Relaxed structures: Hf2Zr2Se7Te

A uniaxial stress strained Hf2Zr2Se7Te along [100]. Positive strain is tensile. Indices refer to the conventional cell of the ordered crystal (Pm). The atoms and the rest of the lattice relaxed, so that the only stress is the imposed one.

Hf2Zr2Se7Te (Pm), relaxed in HSE06+D3 (VASP):
{"group": "Pm", "cell": {"a": 6.54, "b": 3.79, "c": 12.823, "beta": 90.19}, "sites": [["Hf", "1a", 0.0011, 0, 0.9974], ["Hf", "1a", 0.0034, 0, 0.5082], ["Se", "1a", 0.3301, 0, 0.386], ["Se", "1a", 0.3306, 0, 0.8756], ["Se", "1a", 0.6699, 0, 0.1176], ["Se", "1a", 0.6706, 0, 0.6263], ["Se", "1b", 0.1611, 0.5, 0.6273], ["Se", "1b", 0.1666, 0.5, 0.1177], ["Se", "1b", 0.8371, 0.5, 0.8767], ["Te", "1b", 0.8322, 0.5, 0.3636], ["Zr", "1b", 0.4963, 0.5, 0.5074], ["Zr", "1b", 0.501, 0.5, 0.9962]]}

Hf2Zr2Se7Te (Pm), relaxed in rev-vdW-DF2 (VASP):
{"group": "Pm", "cell": {"a": 6.519, "b": 3.769, "c": 12.543, "beta": 90.14}, "sites": [["Hf", "1a", 0.0013, 0, 0.997], ["Hf", "1a", 0.0036, 0, 0.5094], ["Se", "1a", 0.3302, 0, 0.8695], ["Se", "1a", 0.3308, 0, 0.3806], ["Se", "1a", 0.6692, 0, 0.1223], ["Se", "1a", 0.6713, 0, 0.6324], ["Se", "1b", 0.1612, 0.5, 0.6334], ["Se", "1b", 0.1667, 0.5, 0.1227], ["Se", "1b", 0.837, 0.5, 0.8709], ["Te", "1b", 0.8323, 0.5, 0.3581], ["Zr", "1b", 0.4953, 0.5, 0.508], ["Zr", "1b", 0.5011, 0.5, 0.9956]]}

Hf2Zr2Se7Te (Pm), relaxed in BEEF-vdW (VASP):
{"group": "Pm", "cell": {"a": 6.614, "b": 3.827, "c": 13.473, "beta": 90.11}, "sites": [["Hf", "1a", 0.0015, 0, 0.9981], ["Hf", "1a", 0.0034, 0, 0.5075], ["Se", "1a", 0.3299, 0, 0.3893], ["Se", "1a", 0.3311, 0, 0.8806], ["Se", "1a", 0.6703, 0, 0.1143], ["Se", "1a", 0.6703, 0, 0.6213], ["Se", "1b", 0.1602, 0.5, 0.6221], ["Se", "1b", 0.1664, 0.5, 0.1144], ["Se", "1b", 0.8374, 0.5, 0.8816], ["Te", "1b", 0.8317, 0.5, 0.3671], ["Zr", "1b", 0.4964, 0.5, 0.5065], ["Zr", "1b", 0.5014, 0.5, 0.9973]]}

Hf2Zr2Se7Te (Pm), -1.5% uniaxial strain along [100], relaxed in HSE06+D3 (VASP):
{"group": "Pm", "cell": {"a": 6.442, "b": 3.802, "c": 12.851, "beta": 90.56}, "sites": [["Hf", "1a", 0.0011, 0, 0.9974], ["Hf", "1a", 0.0036, 0, 0.5082], ["Se", "1a", 0.3298, 0, 0.3856], ["Se", "1a", 0.3306, 0, 0.875], ["Se", "1a", 0.67, 0, 0.118], ["Se", "1a", 0.6703, 0, 0.6271], ["Se", "1b", 0.161, 0.5, 0.6277], ["Se", "1b", 0.1669, 0.5, 0.1182], ["Se", "1b", 0.837, 0.5, 0.8762], ["Te", "1b", 0.8314, 0.5, 0.3631], ["Zr", "1b", 0.4971, 0.5, 0.5074], ["Zr", "1b", 0.5011, 0.5, 0.9961]]}

Hf2Zr2Se7Te (Pm), -1.5% uniaxial strain along [100], relaxed in rev-vdW-DF2 (VASP):
{"group": "Pm", "cell": {"a": 6.421, "b": 3.78, "c": 12.577, "beta": 90.45}, "sites": [["Hf", "1a", 0.0013, 0, 0.9971], ["Hf", "1a", 0.0035, 0, 0.5094], ["Se", "1a", 0.3304, 0, 0.869], ["Se", "1a", 0.3311, 0, 0.38], ["Se", "1a", 0.6688, 0, 0.1228], ["Se", "1a", 0.6709, 0, 0.6331], ["Se", "1b", 0.161, 0.5, 0.6338], ["Se", "1b", 0.1667, 0.5, 0.1232], ["Se", "1b", 0.8372, 0.5, 0.8704], ["Te", "1b", 0.8323, 0.5, 0.3577], ["Zr", "1b", 0.4956, 0.5, 0.508], ["Zr", "1b", 0.5012, 0.5, 0.9954]]}

Hf2Zr2Se7Te (Pm), -1.5% uniaxial strain along [100], relaxed in r2SCAN+D3(BJ) (VASP):
{"group": "Pm", "cell": {"a": 6.462, "b": 3.809, "c": 12.621, "beta": 90.48}, "sites": [["Hf", "1a", 0.0012, 0, 0.9968], ["Hf", "1a", 0.0038, 0, 0.5093], ["Se", "1a", 0.3299, 0, 0.8718], ["Se", "1a", 0.33, 0, 0.3837], ["Se", "1a", 0.6696, 0, 0.1194], ["Se", "1a", 0.6708, 0, 0.6302], ["Se", "1b", 0.1605, 0.5, 0.6306], ["Se", "1b", 0.1664, 0.5, 0.1199], ["Se", "1b", 0.8377, 0.5, 0.8735], ["Te", "1b", 0.8324, 0.5, 0.3613], ["Zr", "1b", 0.4968, 0.5, 0.5082], ["Zr", "1b", 0.501, 0.5, 0.9953]]}

Hf2Zr2Se7Te (Pm), -1.5% uniaxial strain along [100], relaxed in BEEF-vdW (VASP):
{"group": "Pm", "cell": {"a": 6.514, "b": 3.838, "c": 13.507, "beta": 90.47}, "sites": [["Hf", "1a", 0.0013, 0, 0.9981], ["Hf", "1a", 0.0037, 0, 0.5075], ["Se", "1a", 0.3302, 0, 0.3889], ["Se", "1a", 0.3309, 0, 0.8801], ["Se", "1a", 0.67, 0, 0.1148], ["Se", "1a", 0.6705, 0, 0.622], ["Se", "1b", 0.1603, 0.5, 0.6224], ["Se", "1b", 0.1664, 0.5, 0.1148], ["Se", "1b", 0.837, 0.5, 0.8811], ["Te", "1b", 0.8312, 0.5, 0.3665], ["Zr", "1b", 0.4971, 0.5, 0.5066], ["Zr", "1b", 0.5013, 0.5, 0.9972]]}

Hf2Zr2Se7Te (Pm), -0.75% uniaxial strain along [100], relaxed in HSE06+D3 (VASP):
{"group": "Pm", "cell": {"a": 6.491, "b": 3.795, "c": 12.838, "beta": 90.36}, "sites": [["Hf", "1a", 0.0011, 0, 0.9974], ["Hf", "1a", 0.0035, 0, 0.5082], ["Se", "1a", 0.33, 0, 0.3858], ["Se", "1a", 0.3306, 0, 0.8753], ["Se", "1a", 0.6699, 0, 0.1178], ["Se", "1a", 0.6705, 0, 0.6267], ["Se", "1b", 0.161, 0.5, 0.6275], ["Se", "1b", 0.1667, 0.5, 0.1179], ["Se", "1b", 0.8371, 0.5, 0.8764], ["Te", "1b", 0.8319, 0.5, 0.3633], ["Zr", "1b", 0.4967, 0.5, 0.5074], ["Zr", "1b", 0.501, 0.5, 0.9962]]}

Hf2Zr2Se7Te (Pm), -0.75% uniaxial strain along [100], relaxed in rev-vdW-DF2 (VASP):
{"group": "Pm", "cell": {"a": 6.47, "b": 3.774, "c": 12.56, "beta": 90.29}, "sites": [["Hf", "1a", 0.0013, 0, 0.997], ["Hf", "1a", 0.0035, 0, 0.5094], ["Se", "1a", 0.3303, 0, 0.8692], ["Se", "1a", 0.3311, 0, 0.3803], ["Se", "1a", 0.6689, 0, 0.1225], ["Se", "1a", 0.6711, 0, 0.6328], ["Se", "1b", 0.1611, 0.5, 0.6336], ["Se", "1b", 0.1666, 0.5, 0.123], ["Se", "1b", 0.8371, 0.5, 0.8706], ["Te", "1b", 0.8324, 0.5, 0.3579], ["Zr", "1b", 0.4954, 0.5, 0.508], ["Zr", "1b", 0.5011, 0.5, 0.9955]]}

Hf2Zr2Se7Te (Pm), -0.75% uniaxial strain along [100], relaxed in r2SCAN+D3(BJ) (VASP):
{"group": "Pm", "cell": {"a": 6.511, "b": 3.803, "c": 12.604, "beta": 90.3}, "sites": [["Hf", "1a", 0.0012, 0, 0.9968], ["Hf", "1a", 0.0037, 0, 0.5093], ["Se", "1a", 0.3299, 0, 0.8721], ["Se", "1a", 0.3299, 0, 0.3839], ["Se", "1a", 0.6697, 0, 0.1192], ["Se", "1a", 0.6709, 0, 0.6298], ["Se", "1b", 0.1605, 0.5, 0.6305], ["Se", "1b", 0.1663, 0.5, 0.1196], ["Se", "1b", 0.8377, 0.5, 0.8737], ["Te", "1b", 0.8327, 0.5, 0.3615], ["Zr", "1b", 0.4965, 0.5, 0.5082], ["Zr", "1b", 0.501, 0.5, 0.9954]]}

Hf2Zr2Se7Te (Pm), -0.75% uniaxial strain along [100], relaxed in BEEF-vdW (VASP):
{"group": "Pm", "cell": {"a": 6.564, "b": 3.832, "c": 13.489, "beta": 90.27}, "sites": [["Hf", "1a", 0.0014, 0, 0.9981], ["Hf", "1a", 0.0035, 0, 0.5075], ["Se", "1a", 0.3301, 0, 0.3891], ["Se", "1a", 0.3311, 0, 0.8804], ["Se", "1a", 0.6701, 0, 0.1145], ["Se", "1a", 0.6703, 0, 0.6217], ["Se", "1b", 0.1601, 0.5, 0.6222], ["Se", "1b", 0.1664, 0.5, 0.1146], ["Se", "1b", 0.8373, 0.5, 0.8814], ["Te", "1b", 0.8315, 0.5, 0.3668], ["Zr", "1b", 0.4967, 0.5, 0.5065], ["Zr", "1b", 0.5014, 0.5, 0.9972]]}

Hf2Zr2Se7Te (Pm), +0.75% uniaxial strain along [100], relaxed in HSE06+D3 (VASP):
{"group": "Pm", "cell": {"a": 6.589, "b": 3.785, "c": 12.807, "beta": 90.03}, "sites": [["Hf", "1a", 0.0008, 0, 0.9974], ["Hf", "1a", 0.0036, 0, 0.5081], ["Se", "1a", 0.3303, 0, 0.3862], ["Se", "1a", 0.3304, 0, 0.8759], ["Se", "1a", 0.6697, 0, 0.1173], ["Se", "1a", 0.671, 0, 0.626], ["Se", "1b", 0.1613, 0.5, 0.6272], ["Se", "1b", 0.1663, 0.5, 0.1175], ["Se", "1b", 0.837, 0.5, 0.877], ["Te", "1b", 0.8326, 0.5, 0.3638], ["Zr", "1b", 0.4963, 0.5, 0.5075], ["Zr", "1b", 0.5007, 0.5, 0.9963]]}

Hf2Zr2Se7Te (Pm), +0.75% uniaxial strain along [100], relaxed in rev-vdW-DF2 (VASP):
{"group": "Pm", "cell": {"a": 6.568, "b": 3.764, "c": 12.527, "beta": 90.01}, "sites": [["Hf", "1a", 0.0013, 0, 0.003], ["Hf", "1a", 0.0037, 0, 0.4906], ["Se", "1a", 0.3302, 0, 0.1302], ["Se", "1a", 0.3302, 0, 0.6193], ["Se", "1a", 0.6696, 0, 0.8779], ["Se", "1a", 0.6713, 0, 0.3682], ["Se", "1b", 0.1614, 0.5, 0.3667], ["Se", "1b", 0.1668, 0.5, 0.8775], ["Se", "1b", 0.837, 0.5, 0.1288], ["Te", "1b", 0.8323, 0.5, 0.6415], ["Zr", "1b", 0.4951, 0.5, 0.492], ["Zr", "1b", 0.501, 0.5, 0.0043]]}

Hf2Zr2Se7Te (Pm), +0.75% uniaxial strain along [100], relaxed in r2SCAN+D3(BJ) (VASP):
{"group": "Pm", "cell": {"a": 6.609, "b": 3.792, "c": 12.568, "beta": 90.01}, "sites": [["Hf", "1a", 0.0013, 0, 0.9967], ["Hf", "1a", 0.0037, 0, 0.5092], ["Se", "1a", 0.3296, 0, 0.3842], ["Se", "1a", 0.3298, 0, 0.8726], ["Se", "1a", 0.6699, 0, 0.1188], ["Se", "1a", 0.6713, 0, 0.6291], ["Se", "1b", 0.1607, 0.5, 0.6302], ["Se", "1b", 0.1662, 0.5, 0.1192], ["Se", "1b", 0.8376, 0.5, 0.8742], ["Te", "1b", 0.8329, 0.5, 0.362], ["Zr", "1b", 0.496, 0.5, 0.5082], ["Zr", "1b", 0.501, 0.5, 0.9955]]}

Hf2Zr2Se7Te (Pm), +0.75% uniaxial strain along [100], relaxed in BEEF-vdW (VASP):
{"group": "Pm", "cell": {"a": 6.663, "b": 3.821, "c": 13.455, "beta": 90.03}, "sites": [["Hf", "1a", 0.0012, 0, 0.002], ["Hf", "1a", 0.0037, 0, 0.4924], ["Se", "1a", 0.33, 0, 0.6106], ["Se", "1a", 0.3307, 0, 0.1191], ["Se", "1a", 0.6701, 0, 0.8859], ["Se", "1a", 0.6709, 0, 0.3791], ["Se", "1b", 0.1607, 0.5, 0.378], ["Se", "1b", 0.1661, 0.5, 0.8858], ["Se", "1b", 0.837, 0.5, 0.1182], ["Te", "1b", 0.8322, 0.5, 0.6327], ["Zr", "1b", 0.4964, 0.5, 0.4935], ["Zr", "1b", 0.5011, 0.5, 0.0027]]}

Hf2Zr2Se7Te (Pm), +1.5% uniaxial strain along [100], relaxed in HSE06+D3 (VASP):
{"group": "Pm", "cell": {"a": 6.638, "b": 3.78, "c": 12.787, "beta": 90.08}, "sites": [["Hf", "1a", 0.0008, 0, 0.0026], ["Hf", "1a", 0.0036, 0, 0.4919], ["Se", "1a", 0.3302, 0, 0.6137], ["Se", "1a", 0.3302, 0, 0.1239], ["Se", "1a", 0.6699, 0, 0.8829], ["Se", "1a", 0.6713, 0, 0.3744], ["Se", "1b", 0.1616, 0.5, 0.373], ["Se", "1b", 0.1663, 0.5, 0.8827], ["Se", "1b", 0.8368, 0.5, 0.1228], ["Te", "1b", 0.8326, 0.5, 0.636], ["Zr", "1b", 0.496, 0.5, 0.4925], ["Zr", "1b", 0.5007, 0.5, 0.0037]]}

Hf2Zr2Se7Te (Pm), +1.5% uniaxial strain along [100], relaxed in rev-vdW-DF2 (VASP):
{"group": "Pm", "cell": {"a": 6.617, "b": 3.759, "c": 12.506, "beta": 90.15}, "sites": [["Hf", "1a", 0.0014, 0, 0.0031], ["Hf", "1a", 0.004, 0, 0.4906], ["Se", "1a", 0.3298, 0, 0.6192], ["Se", "1a", 0.3301, 0, 0.13], ["Se", "1a", 0.6698, 0, 0.8781], ["Se", "1a", 0.6713, 0, 0.3686], ["Se", "1b", 0.1616, 0.5, 0.3668], ["Se", "1b", 0.1668, 0.5, 0.8777], ["Se", "1b", 0.8369, 0.5, 0.1286], ["Te", "1b", 0.8323, 0.5, 0.6413], ["Zr", "1b", 0.4951, 0.5, 0.492], ["Zr", "1b", 0.501, 0.5, 0.0042]]}

Hf2Zr2Se7Te (Pm), +1.5% uniaxial strain along [100], relaxed in r2SCAN+D3(BJ) (VASP):
{"group": "Pm", "cell": {"a": 6.659, "b": 3.787, "c": 12.549, "beta": 90.11}, "sites": [["Hf", "1a", 0.0014, 0, 0.0033], ["Hf", "1a", 0.0038, 0, 0.4908], ["Se", "1a", 0.3295, 0, 0.6157], ["Se", "1a", 0.3297, 0, 0.1271], ["Se", "1a", 0.6701, 0, 0.8814], ["Se", "1a", 0.6715, 0, 0.3712], ["Se", "1b", 0.1609, 0.5, 0.3699], ["Se", "1b", 0.1662, 0.5, 0.881], ["Se", "1b", 0.8375, 0.5, 0.1256], ["Te", "1b", 0.8329, 0.5, 0.6378], ["Zr", "1b", 0.4958, 0.5, 0.4918], ["Zr", "1b", 0.5009, 0.5, 0.0044]]}

Hf2Zr2Se7Te (Pm), +1.5% uniaxial strain along [100], relaxed in BEEF-vdW (VASP):
{"group": "Pm", "cell": {"a": 6.713, "b": 3.816, "c": 13.439, "beta": 90.13}, "sites": [["Hf", "1a", 0.0013, 0, 0.002], ["Hf", "1a", 0.0036, 0, 0.4924], ["Se", "1a", 0.3297, 0, 0.6104], ["Se", "1a", 0.3306, 0, 0.1189], ["Se", "1a", 0.6704, 0, 0.8862], ["Se", "1a", 0.6711, 0, 0.3794], ["Se", "1b", 0.1609, 0.5, 0.3781], ["Se", "1b", 0.1663, 0.5, 0.8861], ["Se", "1b", 0.8369, 0.5, 0.118], ["Te", "1b", 0.832, 0.5, 0.6324], ["Zr", "1b", 0.496, 0.5, 0.4934], ["Zr", "1b", 0.5012, 0.5, 0.0027]]}

Hf2Zr2Se7Te (Pm), +1.5% uniaxial strain along [100], other dimensions held, relaxed in HSE06+D3 (VASP):
{"group": "Pm", "cell": {"a": 6.638, "b": 3.79, "c": 12.823, "beta": 90.18}, "sites": [["Hf", "1a", 0.0008, 0, 0.9974], ["Hf", "1a", 0.0036, 0, 0.5081], ["Se", "1a", 0.3291, 0, 0.8766], ["Se", "1a", 0.3295, 0, 0.3868], ["Se", "1a", 0.6705, 0, 0.1166], ["Se", "1a", 0.6724, 0, 0.6252], ["Se", "1b", 0.1625, 0.5, 0.6265], ["Se", "1b", 0.167, 0.5, 0.1168], ["Se", "1b", 0.8358, 0.5, 0.8776], ["Te", "1b", 0.8318, 0.5, 0.3645], ["Zr", "1b", 0.4962, 0.5, 0.5075], ["Zr", "1b", 0.5007, 0.5, 0.9963]]}

Hf2Zr2Se7Te (Pm), +1.5% uniaxial strain along [100], other dimensions held, relaxed in rev-vdW-DF2 (VASP):
{"group": "Pm", "cell": {"a": 6.617, "b": 3.769, "c": 12.543, "beta": 90.14}, "sites": [["Hf", "1a", 0.0013, 0, 0.9969], ["Hf", "1a", 0.0038, 0, 0.5095], ["Se", "1a", 0.3289, 0, 0.3814], ["Se", "1a", 0.3291, 0, 0.8705], ["Se", "1a", 0.6708, 0, 0.1213], ["Se", "1a", 0.6724, 0, 0.631], ["Se", "1b", 0.1626, 0.5, 0.6327], ["Se", "1b", 0.1678, 0.5, 0.1218], ["Se", "1b", 0.836, 0.5, 0.8719], ["Te", "1b", 0.8313, 0.5, 0.3592], ["Zr", "1b", 0.495, 0.5, 0.508], ["Zr", "1b", 0.501, 0.5, 0.9957]]}

Hf2Zr2Se7Te (Pm), +1.5% uniaxial strain along [100], other dimensions held, relaxed in r2SCAN+D3(BJ) (VASP):
{"group": "Pm", "cell": {"a": 6.659, "b": 3.797, "c": 12.585, "beta": 90.15}, "sites": [["Hf", "1a", 0.0013, 0, 0.9967], ["Hf", "1a", 0.0036, 0, 0.5093], ["Se", "1a", 0.3287, 0, 0.3849], ["Se", "1a", 0.3289, 0, 0.8733], ["Se", "1a", 0.671, 0, 0.118], ["Se", "1a", 0.6723, 0, 0.6283], ["Se", "1b", 0.1617, 0.5, 0.6296], ["Se", "1b", 0.1671, 0.5, 0.1185], ["Se", "1b", 0.8368, 0.5, 0.8748], ["Te", "1b", 0.832, 0.5, 0.3627], ["Zr", "1b", 0.4957, 0.5, 0.5082], ["Zr", "1b", 0.5009, 0.5, 0.9955]]}

Hf2Zr2Se7Te (Pm), +1.5% uniaxial strain along [100], other dimensions held, relaxed in BEEF-vdW (VASP):
{"group": "Pm", "cell": {"a": 6.713, "b": 3.827, "c": 13.478, "beta": 90.1}, "sites": [["Hf", "1a", 0.0008, 0, 0.9978], ["Hf", "1a", 0.004, 0, 0.5078], ["Se", "1a", 0.3295, 0, 0.3904], ["Se", "1a", 0.3295, 0, 0.8814], ["Se", "1a", 0.6707, 0, 0.113], ["Se", "1a", 0.6723, 0, 0.6203], ["Se", "1b", 0.1619, 0.5, 0.6216], ["Se", "1b", 0.1667, 0.5, 0.1132], ["Se", "1b", 0.8358, 0.5, 0.8823], ["Te", "1b", 0.8315, 0.5, 0.3684], ["Zr", "1b", 0.4965, 0.5, 0.5068], ["Zr", "1b", 0.5007, 0.5, 0.9971]]}
